Relaxed structures: RuPdGa2

In RuPdGa2, one Ru atom in 8 was replaced by Fe, Co or Au. All runs used one cell of 32 atoms, in which the atoms and the lattice relaxed.

RuPdGa2 (Fm-3m), relaxed in PBEsol:
{"group": "Fm-3m", "cell": {"a": 6.035}, "sites": [["Ga", "8c", 0.25, 0.25, 0.25], ["Pd", "4b", 0, 0, 0.5], ["Ru", "4a", 0, 0, 0]]}

RuPdGa2 (Fm-3m), relaxed in r2SCAN+rVV10:
{"group": "Fm-3m", "cell": {"a": 6.034}, "sites": [["Ga", "8c", 0.25, 0.25, 0.25], ["Pd", "4b", 0, 0, 0.5], ["Ru", "4a", 0, 0, 0]]}

RuPdGa2 (Fm-3m), relaxed in HSE06:
{"group": "Fm-3m", "cell": {"a": 6.048}, "sites": [["Ga", "8c", 0.25, 0.25, 0.25], ["Pd", "4b", 0, 0, 0.5], ["Ru", "4a", 0, 0, 0]]}

RuPdGa2 (Fm-3m), relaxed in HSEsol:
{"group": "Fm-3m", "cell": {"a": 5.996}, "sites": [["Ga", "8c", 0.25, 0.25, 0.25], ["Pd", "4b", 0, 0, 0.5], ["Ru", "4a", 0, 0, 0]]}

Fe substituting for Ru in RuPdGa2 (Fm-3m), 1 in 8, spin-polarized, relaxed in r2SCAN:
{"group": "Fm-3m", "cell": {"a": 12.098}, "sites": [["Fe", "4a", 0, 0, 0], ["Ga", "32f", 0.1235, 0.1235, 0.1235], ["Ga", "32f", 0.125, 0.125, 0.375], ["Pd", "8c", 0.25, 0.25, 0.25], ["Pd", "24e", 0, 0, 0.251], ["Ru", "4b", 0, 0, 0.5], ["Ru", "24d", 0, 0.25, 0.25]]}

Fe substituting for Ru in RuPdGa2 (Fm-3m), 1 in 8, spin-polarized, relaxed in PBEsol:
{"group": "Fm-3m", "cell": {"a": 12.049}, "sites": [["Fe", "4a", 0, 0, 0], ["Ga", "32f", 0.1232, 0.1232, 0.1232], ["Ga", "32f", 0.1253, 0.1253, 0.3747], ["Pd", "8c", 0.25, 0.25, 0.25], ["Pd", "24e", 0, 0, 0.2505], ["Ru", "4b", 0, 0, 0.5], ["Ru", "24d", 0, 0.25, 0.25]]}

Fe substituting for Ru in RuPdGa2 (Fm-3m), 1 in 8, spin-polarized, relaxed in r2SCAN+rVV10:
{"group": "Fm-3m", "cell": {"a": 12.055}, "sites": [["Fe", "4a", 0, 0, 0], ["Ga", "32f", 0.1234, 0.1234, 0.1234], ["Ga", "32f", 0.125, 0.125, 0.375], ["Pd", "8c", 0.25, 0.25, 0.25], ["Pd", "24e", 0, 0, 0.251], ["Ru", "4b", 0, 0, 0.5], ["Ru", "24d", 0, 0.25, 0.25]]}

Co substituting for Ru in RuPdGa2 (Fm-3m), 1 in 8, spin-polarized, relaxed in r2SCAN:
{"group": "Fm-3m", "cell": {"a": 12.097}, "sites": [["Co", "4a", 0, 0, 0], ["Ga", "32f", 0.1243, 0.1243, 0.1243], ["Ga", "32f", 0.1248, 0.1248, 0.3752], ["Pd", "8c", 0.25, 0.25, 0.25], ["Pd", "24e", 0, 0, 0.2486], ["Ru", "4b", 0, 0, 0.5], ["Ru", "24d", 0, 0.25, 0.25]]}

Co substituting for Ru in RuPdGa2 (Fm-3m), 1 in 8, spin-polarized, relaxed in PBEsol:
{"group": "Fm-3m", "cell": {"a": 12.045}, "sites": [["Co", "4a", 0, 0, 0], ["Ga", "32f", 0.1233, 0.1233, 0.1233], ["Ga", "32f", 0.1251, 0.1251, 0.3749], ["Pd", "8c", 0.25, 0.25, 0.25], ["Pd", "24e", 0, 0, 0.2496], ["Ru", "4b", 0, 0, 0.5], ["Ru", "24d", 0, 0.25, 0.25]]}

Co substituting for Ru in RuPdGa2 (Fm-3m), 1 in 8, spin-polarized, relaxed in r2SCAN+rVV10:
{"group": "Fm-3m", "cell": {"a": 12.054}, "sites": [["Co", "4a", 0, 0, 0], ["Ga", "32f", 0.1241, 0.1241, 0.1241], ["Ga", "32f", 0.1248, 0.1248, 0.3752], ["Pd", "8c", 0.25, 0.25, 0.25], ["Pd", "24e", 0, 0, 0.2488], ["Ru", "4b", 0, 0, 0.5], ["Ru", "24d", 0, 0.25, 0.25]]}

Au substituting for Ru in RuPdGa2 (Fm-3m), 1 in 8, relaxed in r2SCAN:
{"group": "Fm-3m", "cell": {"a": 12.176}, "sites": [["Au", "4a", 0, 0, 0], ["Ga", "32f", 0.1238, 0.1238, 0.3762], ["Ga", "32f", 0.1285, 0.1285, 0.1285], ["Pd", "8c", 0.25, 0.25, 0.25], ["Pd", "24e", 0, 0, 0.25], ["Ru", "4b", 0, 0, 0.5], ["Ru", "24d", 0, 0.25, 0.25]]}

Au substituting for Ru in RuPdGa2 (Fm-3m), 1 in 8, relaxed in PBEsol:
{"group": "Fm-3m", "cell": {"a": 12.136}, "sites": [["Au", "4a", 0, 0, 0], ["Ga", "32f", 0.124, 0.124, 0.376], ["Ga", "32f", 0.1283, 0.1283, 0.1283], ["Pd", "8c", 0.25, 0.25, 0.25], ["Pd", "24e", 0, 0, 0.2502], ["Ru", "4b", 0, 0, 0.5], ["Ru", "24d", 0, 0.25, 0.25]]}

Au substituting for Ru in RuPdGa2 (Fm-3m), 1 in 8, relaxed in r2SCAN+rVV10:
{"group": "Fm-3m", "cell": {"a": 12.132}, "sites": [["Au", "4a", 0, 0, 0], ["Ga", "32f", 0.1239, 0.1239, 0.3761], ["Ga", "32f", 0.1284, 0.1284, 0.1284], ["Pd", "8c", 0.25, 0.25, 0.25], ["Pd", "24e", 0, 0, 0.25], ["Ru", "4b", 0, 0, 0.5], ["Ru", "24d", 0, 0.25, 0.25]]}

Au substituting for Ru in RuPdGa2 (Fm-3m), 1 in 8, relaxed in HSE06:
{"group": "Fm-3m", "cell": {"a": 12.166}, "sites": [["Au", "4a", 0, 0, 0], ["Ga", "32f", 0.1234, 0.1234, 0.3766], ["Ga", "32f", 0.1286, 0.1286, 0.1286], ["Pd", "8c", 0.25, 0.25, 0.25], ["Pd", "24e", 0, 0, 0.2498], ["Ru", "4b", 0, 0, 0.5], ["Ru", "24d", 0, 0.25, 0.25]]}

Au substituting for Ru in RuPdGa2 (Fm-3m), 1 in 8, relaxed in HSEsol:
{"group": "Fm-3m", "cell": {"a": 12.057}, "sites": [["Au", "4a", 0, 0, 0], ["Ga", "32f", 0.1235, 0.1235, 0.3765], ["Ga", "32f", 0.1284, 0.1284, 0.1284], ["Pd", "8c", 0.25, 0.25, 0.25], ["Pd", "24e", 0, 0, 0.25], ["Ru", "4b", 0, 0, 0.5], ["Ru", "24d", 0, 0.25, 0.25]]}
